Computed properties of Sr2Au2Sb (Immm)

The starting structure is a calculated one from the Alexandria database (agm005918143).

We optimised the atoms and lattice with plane-wave r2SCAN in our DFT code, keeping the symmetry. For comparison we relaxed it with PBEsol (our DFT code), the machine-learned potential PET-MAD-S 1.6 and the hybrid HSE06 (our DFT code).

Computing times, on virtual CPUs of a shared AMD EPYC server
Method | k-points | One run
r2SCAN (our DFT code) | 10×10×10 | 1.9 min on 1 CPU
r2SCAN (VASP) | 10×10×10 | not given
PBEsol (our DFT code) | 10×10×10 | 67 s on 1 CPU
SCAN (VASP) | 10×10×10 | not given
MS0 (VASP) | 10×10×10 | not given
HSE06 (our DFT code) | 10×10×10 | 64 s on 16 CPUs
HISS (our DFT code) | 10×10×10 | 69 s on 16 CPUs
PET-MAD-S 1.6 | n/a | under 1 s on 1 CPU
One run is the wall time to compute the 5-atom cell from scratch, at fixed geometry with those k-points, plus any analysis of its bands, orbitals and charges, which differs between methods.

HSE06 tends to make a metal's bands too wide and its moments too large, so a GGA is often nearer to measurement. The density of states is a broadened average over interpolated bands, and can be 20% or more from the value at the Fermi level itself. The k-mesh alone can make changes of about 3% in the density of states, so its trend here is hardly resolved.

data_Sr2Au2Sb
_symmetry_space_group_name_H-M 'Immm'
_symmetry_Int_Tables_number 71
_cell_length_a 4.65
_cell_length_b 6.728
_cell_length_c 8.818
_cell_angle_alpha 90
_cell_angle_beta 90
_cell_angle_gamma 90
loop_
_atom_site_label
_atom_site_fract_x
_atom_site_fract_y
_atom_site_fract_z
Sr1 0 0 0.2901
Sb1 0.5 0 0
Au1 0 0.2936 0

At 0 K, PBEsol finds no imaginary vibration at the zone centre.

Property | Method and value
Formation energy (eV/atom) | r2SCAN gives −0.878, PBEsol gives −0.781, PET-MAD-S 1.6 gives −0.898, HSE06 gives −0.794
Bulk modulus (GPa) | PBEsol gives 55, PET-MAD-S 1.6 gives 48, HSE06 gives 49
Density of states within 0.4 eV of E_F (states/eV per atom) | r2SCAN gives 0.42, PBEsol gives 0.48, HSE06 gives 0.41
Shear modulus (GPa) | PBEsol gives 19, PET-MAD-S 1.6 gives 19, HSE06 gives 17